Relaxed structures: ZnS

In ZnS, one Zn atom in 24 (site 4 of 4) was replaced by Ti, W or Ir. All runs used one cell of 48 atoms, in which the atoms and the lattice relaxed.

Ti substituting for Zn (site 4 of 4) in ZnS (P63mc), 1 in 24, spin-polarized, relaxed in HSE06:
{"group": "P31m", "cell": {"a": 6.661, "c": 25.142}, "sites": [["S", "1a", 0, 0, 0.2191], ["S", "1a", 0, 0, 0.4677], ["S", "1a", 0, 0, 0.8486], ["S", "2b", "1/3", "2/3", 0.2189], ["S", "2b", "1/3", "2/3", 0.4681], ["S", "2b", "1/3", "2/3", 0.8442], ["S", "3c", 0, 0.3335, 0.3437], ["S", "3c", 0, 0.3347, 0.9702], ["S", "3c", 0, 0.3457, 0.7168], ["S", "3c", 0, 0.667, 0.0946], ["S", "3c", 0, 0.669, 0.5924], ["Ti", "1a", 0, 0, 0.7501], ["Zn", "1a", 0, 0, 0.1256], ["Zn", "1a", 0, 0, 0.3743], ["Zn", "2b", "1/3", "2/3", 0.1254], ["Zn", "2b", "1/3", "2/3", 0.3746], ["Zn", "2b", "1/3", "2/3", 0.75], ["Zn", "3c", 0, 0.3335, 0.25], ["Zn", "3c", 0, 0.3358, 0.8768], ["Zn", "3c", 0, 0.3369, 0.6233], ["Zn", "3c", 0, 0.6672, 0.4989], ["Zn", "3c", 0, 0.6675, 0.0011]]}

Ti substituting for Zn (site 4 of 4) in ZnS (P63mc), 1 in 24, spin-polarized, relaxed in PBEsol:
{"group": "P31m", "cell": {"a": 6.572, "c": 24.828}, "sites": [["S", "1a", 0, 0, 0.219], ["S", "1a", 0, 0, 0.468], ["S", "1a", 0, 0, 0.847], ["S", "2b", "1/3", "2/3", 0.2188], ["S", "2b", "1/3", "2/3", 0.4683], ["S", "2b", "1/3", "2/3", 0.8442], ["S", "3c", 0, 0.3335, 0.3437], ["S", "3c", 0, 0.3342, 0.97], ["S", "3c", 0, 0.341, 0.7173], ["S", "3c", 0, 0.6669, 0.0944], ["S", "3c", 0, 0.6685, 0.5927], ["Ti", "1a", 0, 0, 0.7499], ["Zn", "1a", 0, 0, 0.1256], ["Zn", "1a", 0, 0, 0.3744], ["Zn", "2b", "1/3", "2/3", 0.1254], ["Zn", "2b", "1/3", "2/3", 0.3746], ["Zn", "2b", "1/3", "2/3", 0.7504], ["Zn", "3c", 0, 0.3335, 0.25], ["Zn", "3c", 0, 0.3358, 0.8767], ["Zn", "3c", 0, 0.3361, 0.6233], ["Zn", "3c", 0, 0.6671, 0.4989], ["Zn", "3c", 0, 0.6672, 0.0011]]}

Ti substituting for Zn (site 4 of 4) in ZnS (P63mc), 1 in 24, spin-polarized, relaxed in r2SCAN:
{"group": "P31m", "cell": {"a": 6.615, "c": 24.982}, "sites": [["S", "1a", 0, 0, 0.219], ["S", "1a", 0, 0, 0.4677], ["S", "1a", 0, 0, 0.8484], ["S", "2b", "1/3", "2/3", 0.2189], ["S", "2b", "1/3", "2/3", 0.4682], ["S", "2b", "1/3", "2/3", 0.8442], ["S", "3c", 0, 0.3336, 0.3436], ["S", "3c", 0, 0.3347, 0.9702], ["S", "3c", 0, 0.3452, 0.7168], ["S", "3c", 0, 0.667, 0.0946], ["S", "3c", 0, 0.669, 0.5924], ["Ti", "1a", 0, 0, 0.75], ["Zn", "1a", 0, 0, 0.1256], ["Zn", "1a", 0, 0, 0.3744], ["Zn", "2b", "1/3", "2/3", 0.1254], ["Zn", "2b", "1/3", "2/3", 0.3747], ["Zn", "2b", "1/3", "2/3", 0.7501], ["Zn", "3c", 0, 0.3335, 0.25], ["Zn", "3c", 0, 0.3358, 0.8768], ["Zn", "3c", 0, 0.3369, 0.6233], ["Zn", "3c", 0, 0.6672, 0.4989], ["Zn", "3c", 0, 0.6675, 0.0011]]}

Ti substituting for Zn (site 4 of 4) in ZnS (P63mc), 1 in 24, spin-polarized, relaxed in r2SCAN+D3(BJ):
{"group": "P31m", "cell": {"a": 6.581, "c": 24.857}, "sites": [["S", "1a", 0, 0, 0.219], ["S", "1a", 0, 0, 0.4677], ["S", "1a", 0, 0, 0.8484], ["S", "2b", "1/3", "2/3", 0.2188], ["S", "2b", "1/3", "2/3", 0.4682], ["S", "2b", "1/3", "2/3", 0.8442], ["S", "3c", 0, 0.3336, 0.3436], ["S", "3c", 0, 0.3347, 0.9702], ["S", "3c", 0, 0.3453, 0.7168], ["S", "3c", 0, 0.667, 0.0946], ["S", "3c", 0, 0.669, 0.5924], ["Ti", "1a", 0, 0, 0.75], ["Zn", "1a", 0, 0, 0.1257], ["Zn", "1a", 0, 0, 0.3744], ["Zn", "2b", "1/3", "2/3", 0.1254], ["Zn", "2b", "1/3", "2/3", 0.3747], ["Zn", "2b", "1/3", "2/3", 0.7502], ["Zn", "3c", 0, 0.3336, 0.25], ["Zn", "3c", 0, 0.3359, 0.8768], ["Zn", "3c", 0, 0.3369, 0.6233], ["Zn", "3c", 0, 0.6673, 0.4989], ["Zn", "3c", 0, 0.6676, 0.0011]]}

Ti substituting for Zn (site 4 of 4) in ZnS (P63mc), 1 in 24, spin-polarized, relaxed in r2SCANh:
{"group": "P31m", "cell": {"a": 6.619, "c": 24.992}, "sites": [["S", "1a", 0, 0, 0.2191], ["S", "1a", 0, 0, 0.4677], ["S", "1a", 0, 0, 0.8488], ["S", "2b", "1/3", "2/3", 0.2189], ["S", "2b", "1/3", "2/3", 0.4681], ["S", "2b", "1/3", "2/3", 0.8442], ["S", "3c", 0, 0.3336, 0.3436], ["S", "3c", 0, 0.3348, 0.9703], ["S", "3c", 0, 0.3464, 0.7167], ["S", "3c", 0, 0.667, 0.0946], ["S", "3c", 0, 0.6691, 0.5923], ["Ti", "1a", 0, 0, 0.7501], ["Zn", "1a", 0, 0, 0.1257], ["Zn", "1a", 0, 0, 0.3743], ["Zn", "2b", "1/3", "2/3", 0.1254], ["Zn", "2b", "1/3", "2/3", 0.3746], ["Zn", "2b", "1/3", "2/3", 0.7501], ["Zn", "3c", 0, 0.3335, 0.25], ["Zn", "3c", 0, 0.3359, 0.8769], ["Zn", "3c", 0, 0.337, 0.6232], ["Zn", "3c", 0, 0.6673, 0.4988], ["Zn", "3c", 0, 0.6676, 0.0012]]}

W substituting for Zn (site 4 of 4) in ZnS (P63mc), 1 in 24, relaxed in HSE06:
{"group": "P31m", "cell": {"a": 6.649, "c": 25.11}, "sites": [["S", "1a", 0, 0, 0.2189], ["S", "1a", 0, 0, 0.4684], ["S", "1a", 0, 0, 0.844], ["S", "2b", "1/3", "2/3", 0.2188], ["S", "2b", "1/3", "2/3", 0.4685], ["S", "2b", "1/3", "2/3", 0.8441], ["S", "3c", 0, 0.332, 0.7183], ["S", "3c", 0, 0.3334, 0.9694], ["S", "3c", 0, 0.3334, 0.3438], ["S", "3c", 0, 0.6667, 0.0942], ["S", "3c", 0, 0.668, 0.5932], ["W", "1a", 0, 0, 0.7489], ["Zn", "1a", 0, 0, 0.1253], ["Zn", "1a", 0, 0, 0.3748], ["Zn", "2b", "1/3", "2/3", 0.1252], ["Zn", "2b", "1/3", "2/3", 0.375], ["Zn", "2b", "1/3", "2/3", 0.7504], ["Zn", "3c", 0, 0.3334, 0.2501], ["Zn", "3c", 0, 0.3336, 0.8758], ["Zn", "3c", 0, 0.3359, 0.6241], ["Zn", "3c", 0, 0.6667, 0.0005], ["Zn", "3c", 0, 0.6669, 0.4996]]}

W substituting for Zn (site 4 of 4) in ZnS (P63mc), 1 in 24, relaxed in PBEsol:
{"group": "P31m", "cell": {"a": 6.565, "c": 24.815}, "sites": [["S", "1a", 0, 0, 0.2189], ["S", "1a", 0, 0, 0.4684], ["S", "1a", 0, 0, 0.843], ["S", "2b", "1/3", "2/3", 0.2189], ["S", "2b", "1/3", "2/3", 0.4685], ["S", "2b", "1/3", "2/3", 0.8443], ["S", "3c", 0, 0.33, 0.7181], ["S", "3c", 0, 0.333, 0.9695], ["S", "3c", 0, 0.3334, 0.3439], ["S", "3c", 0, 0.6667, 0.0942], ["S", "3c", 0, 0.6679, 0.5931], ["W", "1a", 0, 0, 0.7484], ["Zn", "1a", 0, 0, 0.1254], ["Zn", "1a", 0, 0, 0.3748], ["Zn", "2b", "1/3", "2/3", 0.1254], ["Zn", "2b", "1/3", "2/3", 0.3749], ["Zn", "2b", "1/3", "2/3", 0.7508], ["Zn", "3c", 0, 0.3334, 0.2501], ["Zn", "3c", 0, 0.3338, 0.8762], ["Zn", "3c", 0, 0.3357, 0.6236], ["Zn", "3c", 0, 0.6664, 0.0008], ["Zn", "3c", 0, 0.6668, 0.4994]]}

W substituting for Zn (site 4 of 4) in ZnS (P63mc), 1 in 24, relaxed in r2SCAN:
{"group": "P31m", "cell": {"a": 6.604, "c": 24.953}, "sites": [["S", "1a", 0, 0, 0.2189], ["S", "1a", 0, 0, 0.4683], ["S", "1a", 0, 0, 0.844], ["S", "2b", "1/3", "2/3", 0.2188], ["S", "2b", "1/3", "2/3", 0.4685], ["S", "2b", "1/3", "2/3", 0.8441], ["S", "3c", 0, 0.3322, 0.7181], ["S", "3c", 0, 0.3334, 0.9695], ["S", "3c", 0, 0.3334, 0.3438], ["S", "3c", 0, 0.6667, 0.0942], ["S", "3c", 0, 0.6683, 0.5931], ["W", "1a", 0, 0, 0.7487], ["Zn", "1a", 0, 0, 0.1253], ["Zn", "1a", 0, 0, 0.3748], ["Zn", "2b", "1/3", "2/3", 0.1253], ["Zn", "2b", "1/3", "2/3", 0.375], ["Zn", "2b", "1/3", "2/3", 0.7504], ["Zn", "3c", 0, 0.3334, 0.2501], ["Zn", "3c", 0, 0.3338, 0.876], ["Zn", "3c", 0, 0.3364, 0.6239], ["Zn", "3c", 0, 0.6667, 0.0006], ["Zn", "3c", 0, 0.667, 0.4995]]}

W substituting for Zn (site 4 of 4) in ZnS (P63mc), 1 in 24, relaxed in r2SCAN+D3(BJ):
{"group": "P31m", "cell": {"a": 6.57, "c": 24.825}, "sites": [["S", "1a", 0, 0, 0.2189], ["S", "1a", 0, 0, 0.4683], ["S", "1a", 0, 0, 0.8441], ["S", "2b", "1/3", "2/3", 0.2188], ["S", "2b", "1/3", "2/3", 0.4686], ["S", "2b", "1/3", "2/3", 0.8441], ["S", "3c", 0, 0.333, 0.7181], ["S", "3c", 0, 0.3334, 0.9695], ["S", "3c", 0, 0.3335, 0.3438], ["S", "3c", 0, 0.6667, 0.0942], ["S", "3c", 0, 0.6685, 0.5931], ["W", "1a", 0, 0, 0.7487], ["Zn", "1a", 0, 0, 0.1253], ["Zn", "1a", 0, 0, 0.3749], ["Zn", "2b", "1/3", "2/3", 0.1252], ["Zn", "2b", "1/3", "2/3", 0.3751], ["Zn", "2b", "1/3", "2/3", 0.7504], ["Zn", "3c", 0, 0.3334, 0.2501], ["Zn", "3c", 0, 0.3338, 0.876], ["Zn", "3c", 0, 0.3365, 0.6239], ["Zn", "3c", 0, 0.6667, 0.0006], ["Zn", "3c", 0, 0.667, 0.4996]]}

W substituting for Zn (site 4 of 4) in ZnS (P63mc), 1 in 24, relaxed in r2SCANh:
{"group": "P31m", "cell": {"a": 6.607, "c": 24.958}, "sites": [["S", "1a", 0, 0, 0.2189], ["S", "1a", 0, 0, 0.4683], ["S", "1a", 0, 0, 0.8443], ["S", "2b", "1/3", "2/3", 0.2188], ["S", "2b", "1/3", "2/3", 0.4685], ["S", "2b", "1/3", "2/3", 0.8441], ["S", "3c", 0, 0.3329, 0.7181], ["S", "3c", 0, 0.3334, 0.3438], ["S", "3c", 0, 0.3335, 0.9695], ["S", "3c", 0, 0.6667, 0.0942], ["S", "3c", 0, 0.6683, 0.5931], ["W", "1a", 0, 0, 0.7488], ["Zn", "1a", 0, 0, 0.1253], ["Zn", "1a", 0, 0, 0.3748], ["Zn", "2b", "1/3", "2/3", 0.1252], ["Zn", "2b", "1/3", "2/3", 0.375], ["Zn", "2b", "1/3", "2/3", 0.7504], ["Zn", "3c", 0, 0.3334, 0.2501], ["Zn", "3c", 0, 0.3338, 0.8759], ["Zn", "3c", 0, 0.3362, 0.6239], ["Zn", "3c", 0, 0.6668, 0.0006], ["Zn", "3c", 0, 0.6669, 0.4995]]}

Ir substituting for Zn (site 4 of 4) in ZnS (P63mc), 1 in 24, spin-polarized, relaxed in HSE06:
{"group": "P31m", "cell": {"a": 6.647, "c": 25.089}, "sites": [["Ir", "1a", 0, 0, 0.7495], ["S", "1a", 0, 0, 0.2188], ["S", "1a", 0, 0, 0.4686], ["S", "1a", 0, 0, 0.8445], ["S", "2b", "1/3", "2/3", 0.2187], ["S", "2b", "1/3", "2/3", 0.4687], ["S", "2b", "1/3", "2/3", 0.844], ["S", "3c", 0, 0.3334, 0.3439], ["S", "3c", 0, 0.3334, 0.9691], ["S", "3c", 0, 0.3362, 0.7182], ["S", "3c", 0, 0.6667, 0.0939], ["S", "3c", 0, 0.6672, 0.5935], ["Zn", "1a", 0, 0, 0.1251], ["Zn", "1a", 0, 0, 0.3749], ["Zn", "2b", "1/3", "2/3", 0.1251], ["Zn", "2b", "1/3", "2/3", 0.375], ["Zn", "2b", "1/3", "2/3", 0.7504], ["Zn", "3c", 0, 0.3334, 0.2501], ["Zn", "3c", 0, 0.3339, 0.6244], ["Zn", "3c", 0, 0.334, 0.8754], ["Zn", "3c", 0, 0.6667, 0.0003], ["Zn", "3c", 0, 0.6668, 0.4998]]}

Ir substituting for Zn (site 4 of 4) in ZnS (P63mc), 1 in 24, spin-polarized, relaxed in PBEsol:
{"group": "P31m", "cell": {"a": 6.554, "c": 24.78}, "sites": [["Ir", "1a", 0, 0, 0.7489], ["S", "1a", 0, 0, 0.2187], ["S", "1a", 0, 0, 0.4687], ["S", "1a", 0, 0, 0.8434], ["S", "2b", "1/3", "2/3", 0.2187], ["S", "2b", "1/3", "2/3", 0.4688], ["S", "2b", "1/3", "2/3", 0.8439], ["S", "3c", 0, 0.3333, 0.969], ["S", "3c", 0, 0.3334, 0.7183], ["S", "3c", 0, 0.3334, 0.3439], ["S", "3c", 0, 0.6667, 0.0939], ["S", "3c", 0, 0.6673, 0.5936], ["Zn", "1a", 0, 0, 0.1251], ["Zn", "1a", 0, 0, 0.3751], ["Zn", "2b", "1/3", "2/3", 0.1251], ["Zn", "2b", "1/3", "2/3", 0.3752], ["Zn", "2b", "1/3", "2/3", 0.7505], ["Zn", "3c", 0, 0.3331, 0.8754], ["Zn", "3c", 0, 0.3334, 0.2501], ["Zn", "3c", 0, 0.3339, 0.6246], ["Zn", "3c", 0, 0.6667, 0.0003], ["Zn", "3c", 0, 0.6668, 0.5]]}

Ir substituting for Zn (site 4 of 4) in ZnS (P63mc), 1 in 24, spin-polarized, relaxed in r2SCAN:
{"group": "P31m", "cell": {"a": 6.6, "c": 24.936}, "sites": [["Ir", "1a", 0, 0, 0.7498], ["S", "1a", 0, 0, 0.2187], ["S", "1a", 0, 0, 0.4685], ["S", "1a", 0, 0, 0.845], ["S", "2b", "1/3", "2/3", 0.2187], ["S", "2b", "1/3", "2/3", 0.4687], ["S", "2b", "1/3", "2/3", 0.8438], ["S", "3c", 0, 0.3334, 0.3438], ["S", "3c", 0, 0.3336, 0.9692], ["S", "3c", 0, 0.3363, 0.7179], ["S", "3c", 0, 0.6667, 0.094], ["S", "3c", 0, 0.6674, 0.5934], ["Zn", "1a", 0, 0, 0.1252], ["Zn", "1a", 0, 0, 0.375], ["Zn", "2b", "1/3", "2/3", 0.1251], ["Zn", "2b", "1/3", "2/3", 0.3751], ["Zn", "2b", "1/3", "2/3", 0.7502], ["Zn", "3c", 0, 0.3334, 0.2501], ["Zn", "3c", 0, 0.3342, 0.6244], ["Zn", "3c", 0, 0.3343, 0.8756], ["Zn", "3c", 0, 0.6668, 0.0004], ["Zn", "3c", 0, 0.6668, 0.4998]]}

Ir substituting for Zn (site 4 of 4) in ZnS (P63mc), 1 in 24, spin-polarized, relaxed in r2SCAN+D3(BJ):
{"group": "P31m", "cell": {"a": 6.567, "c": 24.808}, "sites": [["Ir", "1a", 0, 0, 0.7495], ["S", "1a", 0, 0, 0.2187], ["S", "1a", 0, 0, 0.4685], ["S", "1a", 0, 0, 0.8448], ["S", "2b", "1/3", "2/3", 0.2187], ["S", "2b", "1/3", "2/3", 0.4687], ["S", "2b", "1/3", "2/3", 0.8439], ["S", "3c", 0, 0.3334, 0.3438], ["S", "3c", 0, 0.3335, 0.9692], ["S", "3c", 0, 0.3372, 0.718], ["S", "3c", 0, 0.6667, 0.094], ["S", "3c", 0, 0.6675, 0.5934], ["Zn", "1a", 0, 0, 0.1252], ["Zn", "1a", 0, 0, 0.375], ["Zn", "2b", "1/3", "2/3", 0.1251], ["Zn", "2b", "1/3", "2/3", 0.3751], ["Zn", "2b", "1/3", "2/3", 0.7504], ["Zn", "3c", 0, 0.3334, 0.2501], ["Zn", "3c", 0, 0.3341, 0.8756], ["Zn", "3c", 0, 0.3343, 0.6244], ["Zn", "3c", 0, 0.6668, 0.0004], ["Zn", "3c", 0, 0.6669, 0.4998]]}

Ir substituting for Zn (site 4 of 4) in ZnS (P63mc), 1 in 24, spin-polarized, relaxed in r2SCANh:
{"group": "P31m", "cell": {"a": 6.605, "c": 24.938}, "sites": [["Ir", "1a", 0, 0, 0.7494], ["S", "1a", 0, 0, 0.2188], ["S", "1a", 0, 0, 0.4685], ["S", "1a", 0, 0, 0.8448], ["S", "2b", "1/3", "2/3", 0.2187], ["S", "2b", "1/3", "2/3", 0.4687], ["S", "2b", "1/3", "2/3", 0.844], ["S", "3c", 0, 0.3334, 0.3438], ["S", "3c", 0, 0.3335, 0.9692], ["S", "3c", 0, 0.3374, 0.718], ["S", "3c", 0, 0.6667, 0.094], ["S", "3c", 0, 0.6675, 0.5934], ["Zn", "1a", 0, 0, 0.1252], ["Zn", "1a", 0, 0, 0.3749], ["Zn", "2b", "1/3", "2/3", 0.1251], ["Zn", "2b", "1/3", "2/3", 0.375], ["Zn", "2b", "1/3", "2/3", 0.7504], ["Zn", "3c", 0, 0.3334, 0.2501], ["Zn", "3c", 0, 0.3341, 0.8756], ["Zn", "3c", 0, 0.3342, 0.6244], ["Zn", "3c", 0, 0.6668, 0.0004], ["Zn", "3c", 0, 0.6669, 0.4998]]}
